Relaxed structures: Ba3Mg2Al7

In Ba3Mg2Al7, one Al atom in 28 (6-fold site) was replaced by Si, Cd or Hg. All runs used one cell of 48 atoms, in which the atoms and the lattice relaxed.

Ba3Mg2Al7 (R-3m), relaxed in r2SCAN (our DFT code):
{"group": "R-3m", "cell": {"a": 6.016, "c": 28.471}, "sites": [["Al", "3b", 0, 0, 0.5], ["Al", "18h", 0.003, 0.5015, 0.9175], ["Ba", "3a", 0, 0, 0], ["Ba", "6c", 0, 0, 0.143], ["Mg", "6c", 0, 0, 0.3344]]}

Ba3Mg2Al7 (R-3m), relaxed in PBEsol (our DFT code):
{"group": "R-3m", "cell": {"a": 5.94, "c": 28.28}, "sites": [["Al", "3b", 0, 0, 0.5], ["Al", "18h", 0.0038, 0.5019, 0.9169], ["Ba", "3a", 0, 0, 0], ["Ba", "6c", 0, 0, 0.1434], ["Mg", "6c", 0, 0, 0.3345]]}

Ba3Mg2Al7 (R-3m), relaxed in r2SCAN+SOC (our DFT code):
{"group": "R-3m", "cell": {"a": 6.017, "c": 28.459}, "sites": [["Al", "3b", 0, 0, 0.5], ["Al", "18h", 0.003, 0.5015, 0.9175], ["Ba", "3a", 0, 0, 0], ["Ba", "6c", 0, 0, 0.143], ["Mg", "6c", 0, 0, 0.3344]]}

Ba3Mg2Al7 (R-3m), relaxed in TM (VASP):
{"group": "R-3m", "cell": {"a": 5.929, "c": 28.22}, "sites": [["Al", "3b", 0, 0, 0.5], ["Al", "18h", 0.0027, 0.5013, 0.9172], ["Ba", "3a", 0, 0, 0], ["Ba", "6c", 0, 0, 0.1434], ["Mg", "6c", 0, 0, 0.3343]]}

Ba3Mg2Al7 (R-3m), relaxed in HSE06 (our DFT code):
{"group": "R-3m", "cell": {"a": 6.017, "c": 28.431}, "sites": [["Al", "3b", 0, 0, 0.5], ["Al", "18h", 0.0047, 0.5024, 0.9172], ["Ba", "3a", 0, 0, 0], ["Ba", "6c", 0, 0, 0.1427], ["Mg", "6c", 0, 0, 0.3347]]}

Si substituting for Al (6-fold site) in Ba3Mg2Al7 (R-3m), 1 in 28, relaxed in r2SCAN (our DFT code):
{"group": "R-3m", "cell": {"a": 11.947, "c": 28.681}, "sites": [["Al", "9d", 0, 0.5, 0.5], ["Al", "18h", 0.0831, 0.1662, 0.5857], ["Al", "18h", 0.0833, 0.1666, 0.75], ["Al", "36i", 0.0028, 0.2518, 0.0826], ["Ba", "3a", 0, 0, 0], ["Ba", "6c", 0, 0, 0.1437], ["Ba", "9e", 0, 0.5, 0], ["Ba", "18h", 0.0048, 0.5024, 0.1444], ["Mg", "6c", 0, 0, 0.3328], ["Mg", "18h", 0, 0.5, 0.665], ["Si", "3b", 0, 0, 0.5]]}

Si substituting for Al (6-fold site) in Ba3Mg2Al7 (R-3m), 1 in 28, relaxed in PBEsol (our DFT code):
{"group": "R-3m", "cell": {"a": 11.805, "c": 28.437}, "sites": [["Al", "9d", 0, 0.5, 0.5], ["Al", "18h", 0.083, 0.1659, 0.7504], ["Al", "18h", 0.0832, 0.1664, 0.5845], ["Al", "36i", 0.0027, 0.2516, 0.0832], ["Ba", "3a", 0, 0, 0], ["Ba", "6c", 0, 0, 0.1439], ["Ba", "9e", 0, 0.5, 0], ["Ba", "18h", 0.0045, 0.5022, 0.1445], ["Mg", "6c", 0, 0, 0.3333], ["Mg", "18h", 0.0001, 0.5001, 0.3348], ["Si", "3b", 0, 0, 0.5]]}

Si substituting for Al (6-fold site) in Ba3Mg2Al7 (R-3m), 1 in 28, relaxed in r2SCAN+SOC (our DFT code):
{"group": "R-3m", "cell": {"a": 11.946, "c": 28.676}, "sites": [["Al", "9d", 0, 0.5, 0.5], ["Al", "18h", 0.0831, 0.1662, 0.5857], ["Al", "18h", 0.0833, 0.1666, 0.75], ["Al", "36i", 0.0028, 0.2518, 0.0826], ["Ba", "3a", 0, 0, 0], ["Ba", "6c", 0, 0, 0.1436], ["Ba", "9e", 0, 0.5, 0], ["Ba", "18h", 0.0048, 0.5024, 0.1444], ["Mg", "6c", 0, 0, 0.3328], ["Mg", "18h", 0, 0.5, 0.665], ["Si", "3b", 0, 0, 0.5]]}

Si substituting for Al (6-fold site) in Ba3Mg2Al7 (R-3m), 1 in 28, relaxed in TM (VASP):
{"group": "R-3m", "cell": {"a": 11.786, "c": 28.37}, "sites": [["Al", "9d", 0, 0.5, 0.5], ["Al", "18h", 0.083, 0.166, 0.5849], ["Al", "18h", 0.0832, 0.1664, 0.7501], ["Al", "36i", 0.0023, 0.2514, 0.0829], ["Ba", "3a", 0, 0, 0], ["Ba", "6c", 0, 0, 0.1439], ["Ba", "9e", 0, 0.5, 0], ["Ba", "18h", 0.0044, 0.5022, 0.1445], ["Mg", "6c", 0, 0, 0.3332], ["Mg", "18h", 0.0001, 0.5, 0.3347], ["Si", "3b", 0, 0, 0.5]]}

Si substituting for Al (6-fold site) in Ba3Mg2Al7 (R-3m), 1 in 28, relaxed in HSE06 (our DFT code):
{"group": "R-3m", "cell": {"a": 11.941, "c": 28.651}, "sites": [["Al", "9d", 0, 0.5, 0.5], ["Al", "18h", 0.0829, 0.1658, 0.7503], ["Al", "18h", 0.0832, 0.1665, 0.5851], ["Al", "36i", 0.0036, 0.2522, 0.0829], ["Ba", "3a", 0, 0, 0], ["Ba", "6c", 0, 0, 0.1435], ["Ba", "9e", 0, 0.5, 0], ["Ba", "18h", 0.0048, 0.5024, 0.1442], ["Mg", "6c", 0, 0, 0.3332], ["Mg", "18h", 0.0001, 0.5001, 0.3352], ["Si", "3b", 0, 0, 0.5]]}

Cd substituting for Al (6-fold site) in Ba3Mg2Al7 (R-3m), 1 in 28, relaxed in r2SCAN (our DFT code):
{"group": "R-3m", "cell": {"a": 12.052, "c": 28.551}, "sites": [["Al", "9d", 0, 0.5, 0.5], ["Al", "18h", 0.0823, 0.1646, 0.7492], ["Al", "18h", 0.0848, 0.1697, 0.5857], ["Al", "36i", 0.0013, 0.2499, 0.0825], ["Ba", "3a", 0, 0, 0], ["Ba", "6c", 0, 0, 0.1429], ["Ba", "9e", 0, 0.5, 0], ["Ba", "18h", 0.0019, 0.501, 0.8574], ["Cd", "3b", 0, 0, 0.5], ["Mg", "6c", 0, 0, 0.3338], ["Mg", "18h", 0.0008, 0.5004, 0.6652]]}

Cd substituting for Al (6-fold site) in Ba3Mg2Al7 (R-3m), 1 in 28, relaxed in PBEsol (our DFT code):
{"group": "R-3m", "cell": {"a": 11.91, "c": 28.309}, "sites": [["Al", "9d", 0, 0.5, 0.5], ["Al", "18h", 0.0822, 0.1643, 0.7498], ["Al", "18h", 0.0847, 0.1694, 0.5848], ["Al", "36i", 0.0019, 0.2502, 0.0831], ["Ba", "3a", 0, 0, 0], ["Ba", "6c", 0, 0, 0.1431], ["Ba", "9e", 0, 0.5, 0], ["Ba", "18h", 0.002, 0.501, 0.8572], ["Cd", "3b", 0, 0, 0.5], ["Mg", "6c", 0, 0, 0.3338], ["Mg", "18h", 0.0007, 0.5004, 0.6652]]}

Cd substituting for Al (6-fold site) in Ba3Mg2Al7 (R-3m), 1 in 28, relaxed in r2SCAN+SOC (our DFT code):
{"group": "R-3m", "cell": {"a": 12.051, "c": 28.549}, "sites": [["Al", "9d", 0, 0.5, 0.5], ["Al", "18h", 0.0823, 0.1646, 0.7492], ["Al", "18h", 0.0848, 0.1697, 0.5857], ["Al", "36i", 0.0013, 0.2499, 0.0825], ["Ba", "3a", 0, 0, 0], ["Ba", "6c", 0, 0, 0.1429], ["Ba", "9e", 0, 0.5, 0], ["Ba", "18h", 0.0019, 0.501, 0.8574], ["Cd", "3b", 0, 0, 0.5], ["Mg", "6c", 0, 0, 0.3338], ["Mg", "18h", 0.0008, 0.5004, 0.6652]]}

Cd substituting for Al (6-fold site) in Ba3Mg2Al7 (R-3m), 1 in 28, relaxed in TM (VASP):
{"group": "R-3m", "cell": {"a": 11.887, "c": 28.265}, "sites": [["Al", "9d", 0, 0.5, 0.5], ["Al", "18h", 0.0825, 0.165, 0.7495], ["Al", "18h", 0.0846, 0.1692, 0.5853], ["Al", "36i", 0.0011, 0.2498, 0.0828], ["Ba", "3a", 0, 0, 0], ["Ba", "6c", 0, 0, 0.1432], ["Ba", "9e", 0, 0.5, 0], ["Ba", "18h", 0.002, 0.501, 0.8572], ["Cd", "3b", 0, 0, 0.5], ["Mg", "6c", 0, 0, 0.3336], ["Mg", "18h", 0.0008, 0.5004, 0.6654]]}

Cd substituting for Al (6-fold site) in Ba3Mg2Al7 (R-3m), 1 in 28, relaxed in HSE06 (our DFT code):
{"group": "R-3m", "cell": {"a": 12.059, "c": 28.519}, "sites": [["Al", "9d", 0, 0.5, 0.5], ["Al", "18h", 0.0818, 0.1636, 0.7494], ["Al", "18h", 0.0853, 0.1706, 0.5854], ["Al", "36i", 0.002, 0.2502, 0.0828], ["Ba", "3a", 0, 0, 0], ["Ba", "6c", 0, 0, 0.1426], ["Ba", "9e", 0, 0.5, 0], ["Ba", "18h", 0.0025, 0.5013, 0.8577], ["Cd", "3b", 0, 0, 0.5], ["Mg", "6c", 0, 0, 0.3341], ["Mg", "18h", 0.0008, 0.5004, 0.6649]]}

Hg substituting for Al (6-fold site) in Ba3Mg2Al7 (R-3m), 1 in 28, relaxed in r2SCAN (our DFT code) (doubtful):
{"group": "R-3m", "cell": {"a": 12.038, "c": 28.558}, "sites": [["Al", "9d", 0, 0.5, 0.5], ["Al", "18h", 0.0826, 0.1651, 0.7495], ["Al", "18h", 0.0844, 0.1688, 0.5861], ["Al", "36i", 0.0021, 0.2504, 0.0826], ["Ba", "3a", 0, 0, 0], ["Ba", "6c", 0, 0, 0.143], ["Ba", "9e", 0, 0.5, 0], ["Ba", "18h", 0.0007, 0.5004, 0.8572], ["Hg", "3b", 0, 0, 0.5], ["Mg", "6c", 0, 0, 0.3333], ["Mg", "18h", 0.0008, 0.5004, 0.665]]}

Hg substituting for Al (6-fold site) in Ba3Mg2Al7 (R-3m), 1 in 28, relaxed in PBEsol (our DFT code):
{"group": "R-3m", "cell": {"a": 11.901, "c": 28.304}, "sites": [["Al", "9d", 0, 0.5, 0.5], ["Al", "18h", 0.0823, 0.1646, 0.75], ["Al", "18h", 0.0843, 0.1687, 0.5849], ["Al", "36i", 0.0024, 0.2506, 0.0832], ["Ba", "3a", 0, 0, 0], ["Ba", "6c", 0, 0, 0.1431], ["Ba", "9e", 0, 0.5, 0], ["Ba", "18h", 0.0012, 0.5006, 0.8571], ["Hg", "3b", 0, 0, 0.5], ["Mg", "6c", 0, 0, 0.3336], ["Mg", "18h", 0.0007, 0.5004, 0.6651]]}

Hg substituting for Al (6-fold site) in Ba3Mg2Al7 (R-3m), 1 in 28, relaxed in r2SCAN+SOC (our DFT code):
{"group": "R-3m", "cell": {"a": 12.036, "c": 28.547}, "sites": [["Al", "9d", 0, 0.5, 0.5], ["Al", "18h", 0.0826, 0.1651, 0.7495], ["Al", "18h", 0.0842, 0.1683, 0.5859], ["Al", "36i", 0.0021, 0.2506, 0.0826], ["Ba", "3a", 0, 0, 0], ["Ba", "6c", 0, 0, 0.143], ["Ba", "9e", 0, 0.5, 0], ["Ba", "18h", 0.0006, 0.5003, 0.8571], ["Hg", "3b", 0, 0, 0.5], ["Mg", "6c", 0, 0, 0.3334], ["Mg", "18h", 0.0007, 0.5003, 0.665]]}

Hg substituting for Al (6-fold site) in Ba3Mg2Al7 (R-3m), 1 in 28, relaxed in HSE06 (our DFT code):
{"group": "R-3m", "cell": {"a": 12.047, "c": 28.512}, "sites": [["Al", "9d", 0, 0.5, 0.5], ["Al", "18h", 0.082, 0.164, 0.7497], ["Al", "18h", 0.0847, 0.1694, 0.5856], ["Al", "36i", 0.0027, 0.2508, 0.0829], ["Ba", "3a", 0, 0, 0], ["Ba", "6c", 0, 0, 0.1426], ["Ba", "9e", 0, 0.5, 0], ["Ba", "18h", 0.0015, 0.5007, 0.8575], ["Hg", "3b", 0, 0, 0.5], ["Mg", "6c", 0, 0, 0.3338], ["Mg", "18h", 0.0007, 0.5003, 0.6647]]}
